Crystal record: Ca2SiAl (Cmcm)

This crystal was built from Ca2GaAl (Cmcm) by replacing Ga by Si.

How was it computed?
The DFT code relaxed the cell in r2SCAN, with the DFT code's soft PAW datasets, plane waves to 500 eV, Gaussian smearing of 0.1 eV. A copy was also relaxed with the hybrid HSE06 and PBEsol.

Computing times, on virtual CPUs of a shared AMD EPYC server
Method | k-points | One run
r2SCAN | 6×6×7 | 54 s on 1 CPU
PBEsol | 6×6×7 | 35 s on 1 CPU
r2SCAN+D3(BJ)-ATM | 6×6×7 | 34 s on 1 CPU
HSE12s | 5×5×6 | 73 s on 2 CPUs
HSE06 | 5×5×6 | 70 s on 2 CPUs
One run is the wall time to compute the 8-atom cell from scratch, at fixed geometry with those k-points, plus any analysis of its bands, orbitals and charges, which differs between methods.

The resistivity is only the part that phonons cause in a perfect, ordered crystal, by the Boltzmann equation with harmonic phonons and no thermal expansion. In tests, half of 74 compounds measured 1.1 to 2 times r2SCAN's value, or 1.2 to 2.1 times PBEsol's, in part from their defects. A quarter measured more, carbides often several times as much, and a few about a third less than was computed. The mean over directions is the inverse of the mean conductivity, and is near a polycrystal's value. HSE06 tends to make a metal's bands too wide and its moments too large, so a GGA is often nearer to measurement. The density of states is a broadened average over interpolated bands, and can be 20% or more from the value at the Fermi level itself.

What does the calculation predict?
Property | r2SCAN | HSE06 | PBEsol
Formation energy (eV/atom) | −0.396 | −0.327 | −0.388
Volume per atom (Å³) | 23.25 | 23.47 | 22.65
Resistivity from phonons at 300 K (mean over directions), in μΩ cm | 38.0 | n/a | 32.5
Bulk modulus (GPa) | n/a | n/a | 52
Density of states at E_F (states/eV per atom) | 0.49 | 0.42 | 0.53

It has no band gap in r2SCAN. It has none in HSE12s or HSE06 either.

What is known of its stability?
At 0 K, r2SCAN finds no imaginary vibration in a supercell of 64 atoms.

Where are the atoms?
The crystal is orthorhombic (Cmcm). Its primitive cell in POSCAR format:
Ca2SiAl
1.0
4.5007 -3.8142 0
4.5007 3.8142 0
0 0 5.4176
Al Ca Si
2 4 2
Direct
0 0 0
0 0 0.5
0.8291 0.5307 0.25
0.1709 0.4693 0.75
0.5307 0.8291 0.75
0.4693 0.1709 0.25
0.3054 0.6946 0.25
0.6946 0.3054 0.75